Monoclinic Ta4NbW3C4 from first principles

This crystal was modelled from Ta4NbMo3C4 (Pm; itself made from Ta2C by substitution) by replacing Mo by W.

We optimised the atoms and lattice with plane-wave r2SCAN in VASP, keeping the symmetry. For comparison we relaxed it with the machine-learned potential MACE-MPA-0.

Computing times, on virtual CPUs of a shared Intel Xeon server
Method | k-points | One run
r2SCAN (VASP) | 7×11×3 | not given
r2SCAN (GPAW) | 7×11×3 | 3.3 min on 8 CPUs
r2SCAN+rVV10 (VASP) | 7×11×3 | not given
MACE-MPA-0 | n/a | under 1 s on 1 CPU
One run is the wall time to compute the 12-atom cell from scratch, at fixed geometry with those k-points, plus any analysis of its bands, orbitals and charges, which differs between methods.

The formation energy's elemental references include diamond-cubic C. The density of states is a broadened average over interpolated bands, and can be 20% or more from the value at the Fermi level itself.

Monoclinic, Pm (No. 6), with a = 4.817 Å, b = 3.096 Å, c = 10.714 Å, β = 90.1°
C 1a (0.002, 0, 0.0007), 1b (0.000, 1/2, 0.2510), 1a (0.995, 0, 0.4989), 1b (0.997, 1/2, 0.7489)
Nb 1b (0.261, 1/2, 0.0871)
W 1a (0.757, 0, 0.1672), 1a (0.245, 0, 0.3342), 1a (0.752, 0, 0.6653)
Ta 1b (0.737, 1/2, 0.4144), 1b (0.255, 1/2, 0.5817), 1b (0.746, 1/2, 0.9179), 1a (0.254, 0, 0.8327)

Property | Method and value
Formation energy (eV/atom) | r2SCAN gives −0.461, MACE-MPA-0 gives −0.408
Volume per atom (Å³) | r2SCAN gives 13.32, MACE-MPA-0 gives 13.30
Bulk modulus (GPa) | MACE-MPA-0 gives 293
Density of states within 0.4 eV of E_F (states/eV per atom) | r2SCAN gives 0.35

It has no band gap in r2SCAN, and the states at the Fermi level are mainly W d and Ta d.

At 0 K, MACE-MPA-0 finds no imaginary vibration in a supercell of 48 atoms.